Relaxed structures: Bi2O3

In Bi2O3, a fraction x of the O atoms was replaced by S. Every composition used one cell of 20 atoms with 12 of these sites, and the atoms and the lattice relaxed.

Bi2S3 (P31c), relaxed in PBEsol (VASP):
{"group": "P31c", "cell": {"a": 9.032, "c": 7.006}, "sites": [["Bi", "2b", "1/3", "2/3", 0.9948], ["Bi", "6c", 0.1432, 0.7864, 0.5033], ["S", "6c", 0.06, 0.5358, 0.2123], ["S", "6c", 0.1242, 0.2756, 0.8839]]}
